Relaxed structures: YRhBi2

Films of YRhBi2 with (100) faces were cut to different thicknesses. Each has the bulk's composition, and bare surfaces. Indices refer to the conventional cell of the ordered crystal (P4/nmm). The in-plane lattice was held at the bulk's, and all atoms relaxed.

YRhBi2 (P4/nmm), relaxed in PBEsol:
{"group": "P4/nmm", "origin": 2, "cell": {"a": 4.515, "c": 9.35}, "sites": [["Bi", "2b", 0.25, 0.75, 0.5], ["Bi", "2c", 0.25, 0.25, 0.17], ["Rh", "2a", 0.25, 0.75, 0], ["Y", "2c", 0.25, 0.25, 0.7756]]}

YRhBi2 (P4/nmm), relaxed in r2SCAN+SOC:
{"group": "P4/nmm", "origin": 2, "cell": {"a": 4.569, "c": 9.469}, "sites": [["Bi", "2b", 0.25, 0.75, 0.5], ["Bi", "2c", 0.25, 0.25, 0.1648], ["Rh", "2a", 0.25, 0.75, 0], ["Y", "2c", 0.25, 0.25, 0.7753]]}

The (100) surface of YRhBi2 (P4/nmm), 4.5 Å film, relaxed in r2SCAN:
8
Lattice="4.5627 0 0 0 9.4927 0 0 0 15.2577" pbc="T T F"
Bi 0 0.685 5.69
Bi 2.281 4.891 6.568
Rh 2.281 9.191 6.788
Y 0 7.439 7.305
Y 2.281 2.054 7.952
Rh 0 0.302 8.469
Bi 0 4.601 8.69
Bi 2.281 8.807 9.568

The (100) surface of YRhBi2 (P4/nmm), 4.5 Å film, relaxed in PBEsol:
8
Lattice="4.5153 0 0 0 9.35 0 0 0 15.2577" pbc="T T F"
Bi 0 0.909 5.79
Bi 2.258 4.703 6.568
Rh 2.258 9.134 6.772
Y 0 7.341 7.065
Y 2.258 2.009 8.193
Rh 0 0.216 8.486
Bi 0 4.647 8.689
Bi 2.258 8.441 9.468

The (100) surface of YRhBi2 (P4/nmm), 6.8 Å film, relaxed in r2SCAN:
12
Lattice="4.5627 0 0 0 9.4927 0 0 0 17.5154" pbc="T T F"
Bi 0 1.274 6.209
Bi 2.281 5.02 6.395
Y 0 7.403 6.507
Rh 2.281 0.052 6.776
Y 2.281 2.106 8.758
Bi 0 4.802 8.758
Bi 2.281 7.801 8.758
Rh 0 9.487 8.758
Rh 2.281 0.052 10.74
Y 0 7.403 11.008
Bi 2.281 5.02 11.12
Bi 0 1.274 11.307

The (100) surface of YRhBi2 (P4/nmm), 6.8 Å film, relaxed in PBEsol:
12
Lattice="4.5153 0 0 0 9.35 0 0 0 17.5154" pbc="T T F"
Bi 0 1.327 6.263
Bi 2.258 4.901 6.425
Y 0 7.338 6.497
Rh 2.258 0.029 6.792
Y 2.258 2.075 8.758
Bi 0 4.722 8.758
Bi 2.258 7.603 8.758
Rh 0 9.328 8.758
Rh 2.258 0.029 10.723
Y 0 7.338 11.019
Bi 2.258 4.901 11.09
Bi 0 1.327 11.253

The (100) surface of YRhBi2 (P4/nmm), 6.8 Å film, relaxed in r2SCAN+SOC:
12
Lattice="4.5688 0 0 0 9.4695 0 0 0 17.5154" pbc="T T F"
Bi 0 1.262 6.139
Bi 2.284 4.954 6.341
Y 0 7.422 6.562
Rh 2.284 0.066 6.786
Rh 0 0.034 8.758
Y 2.284 2.107 8.758
Bi 0 4.763 8.758
Bi 2.284 7.784 8.758
Rh 2.284 0.066 10.729
Y 0 7.422 10.953
Bi 2.284 4.954 11.174
Bi 0 1.262 11.377

The (100) surface of YRhBi2 (P4/nmm), 9.0 Å film, relaxed in r2SCAN:
16
Lattice="4.5627 0 0 0 9.4927 0 0 0 19.7731" pbc="T T F"
Bi 0 0.888 5.811
Bi 2.281 4.515 6.363
Y 0 7.259 6.589
Rh 2.281 9.107 6.63
Y 2.281 1.868 8.311
Rh 0 9.366 8.403
Bi 0 4.632 8.456
Bi 2.281 7.98 9.093
Bi 0 1.513 10.68
Bi 2.281 4.86 11.317
Rh 2.281 0.127 11.37
Y 0 7.625 11.462
Rh 0 0.386 13.144
Y 2.281 2.234 13.184
Bi 0 4.978 13.41
Bi 2.281 8.605 13.962

The (100) surface of YRhBi2 (P4/nmm), 9.0 Å film, relaxed in PBEsol:
16
Lattice="4.5153 0 0 0 9.35 0 0 0 19.7731" pbc="T T F"
Bi 0 1.196 6.123
Bi 2.258 4.586 6.46
Y 0 7.337 6.648
Rh 2.258 9.209 6.804
Y 2.258 2.023 8.544
Bi 0 4.685 8.58
Rh 0 9.309 8.673
Bi 2.258 7.671 8.962
Bi 0 1.679 10.811
Rh 2.258 0.041 11.1
Bi 2.258 4.665 11.193
Y 0 7.327 11.229
Rh 0 0.141 12.969
Y 2.258 2.013 13.125
Bi 0 4.764 13.313
Bi 2.258 8.154 13.65

The (100) surface of YRhBi2 (P4/nmm), 9.0 Å film, relaxed in r2SCAN+SOC:
16
Lattice="4.5688 0 0 0 9.4695 0 0 0 19.7731" pbc="T T F"
Bi 0 0.828 5.789
Bi 2.284 4.475 6.307
Y 0 7.207 6.62
Rh 2.284 9.053 6.643
Y 2.284 1.825 8.295
Bi 0 4.571 8.433
Rh 0 9.315 8.424
Bi 2.284 7.912 9.107
Bi 0 1.558 10.666
Rh 2.284 0.155 11.349
Bi 2.284 4.898 11.34
Y 0 7.645 11.478
Rh 0 0.417 13.13
Y 2.284 2.263 13.153
Bi 0 4.995 13.466
Bi 2.284 8.642 13.984

The (100) surface of YRhBi2 (P4/nmm), 11.3 Å film, relaxed in r2SCAN:
20
Lattice="4.5627 0 0 0 9.4927 0 0 0 22.0308" pbc="T T F"
Bi 0 1.193 6.057
Bi 2.281 4.912 6.3
Y 0 7.464 6.643
Rh 2.281 9.443 6.783
Y 2.281 2.201 8.464
Bi 0 4.767 8.531
Rh 0 0.112 8.676
Bi 2.281 7.961 8.964
Rh 2.281 0.192 11.015
Bi 0 1.608 11.015
Bi 2.281 4.639 11.015
Y 0 7.121 11.015
Bi 2.281 7.961 13.067
Rh 0 0.112 13.354
Bi 0 4.767 13.5
Y 2.281 2.201 13.567
Rh 2.281 9.443 15.248
Y 0 7.464 15.388
Bi 2.281 4.912 15.731
Bi 0 1.193 15.974

The (100) surface of YRhBi2 (P4/nmm), 11.3 Å film, relaxed in PBEsol:
20
Lattice="4.5153 0 0 0 9.35 0 0 0 22.0308" pbc="T T F"
Bi 0 1.285 6.189
Bi 2.258 4.812 6.364
Y 0 7.401 6.654
Rh 2.258 9.314 6.856
Y 2.258 2.152 8.573
Bi 0 4.7 8.567
Rh 0 0.061 8.758
Bi 2.258 7.728 8.956
Rh 2.258 0.13 11.015
Bi 0 1.643 11.015
Bi 2.258 4.552 11.015
Y 0 7.087 11.015
Bi 2.258 7.728 13.075
Rh 0 0.061 13.273
Y 2.258 2.152 13.458
Bi 0 4.7 13.464
Rh 2.258 9.314 15.175
Y 0 7.401 15.377
Bi 2.258 4.812 15.666
Bi 0 1.285 15.842

The (100) surface of YRhBi2 (P4/nmm), 11.3 Å film, relaxed in r2SCAN+SOC:
20
Lattice="4.5688 0 0 0 9.4695 0 0 0 22.0308" pbc="T T F"
Bi 0 1.203 6.085
Bi 2.284 4.911 6.254
Y 0 7.469 6.682
Rh 2.284 9.446 6.841
Y 2.284 2.186 8.527
Bi 0 4.746 8.496
Rh 0 0.086 8.742
Bi 2.284 7.885 8.967
Rh 2.284 0.172 11.015
Bi 0 1.651 11.015
Bi 2.284 4.626 11.015
Y 0 7.132 11.015
Bi 2.284 7.885 13.064
Rh 0 0.086 13.289
Y 2.284 2.186 13.504
Bi 0 4.746 13.535
Rh 2.284 9.446 15.19
Y 0 7.469 15.349
Bi 2.284 4.911 15.777
Bi 0 1.203 15.946
